Crystal record: BaPtCuAs2 (I-4m2)

BaPtCuAs2 was built from BaPdCuAs2 (I-4m2; itself made from BaCu2As2 by substitution) by replacing Pd by Pt.

VASP relaxed the cell in PBEsol, with PBE PAW potentials (Cu, As, Ba_sv, Pt), a 500 eV cutoff, Gaussian smearing of 0.1 eV. A copy was also relaxed with the machine-learned potential SevenNet-0.

Computing times, on virtual CPUs of a shared server
Method | k-points | One run
PBEsol (VASP) | 8×8×8 | 86 s on 1 CPU
r2SCAN (VASP) | 8×8×8 | 7.5 min on 1 CPU
SevenNet-0 | n/a | under 1 s on 1 CPU
One run is the wall time to compute the 5-atom cell from scratch, at fixed geometry with those k-points, plus any analysis of its bands, orbitals and charges, which differs between methods.

A machine-learned potential finds that this structure, once disturbed, distorts and gains at least 13 meV per atom. The density of states is a broadened average over interpolated bands, and can be 20% or more from the value at the Fermi level itself.

Property | Method and value
Formation energy (eV/atom) | PBEsol gives −0.621, SevenNet-0 gives −0.654
Volume per atom (Å³) | PBEsol gives 20.85, SevenNet-0 gives 21.86
Density of states at E_F (states/eV per atom) | PBEsol gives 0.44

It has no band gap in PBEsol.

At 0 K, SevenNet-0 finds it unstable, with imaginary vibration at the zone centre (down to 57i cm⁻¹).

The crystal is tetragonal (I-4m2). Its primitive cell in fractional coordinates:
a, b, c = 4.301, 4.301, 6.402 Å; α, β, γ = 70.37°, 70.37°, 90°
Cu 0.25 0.75 0.5
As 0.6384 0.6384 0.7233
As 0.3616 0.3616 0.2767
Pt 0.75 0.25 0.5
Ba 0 0 0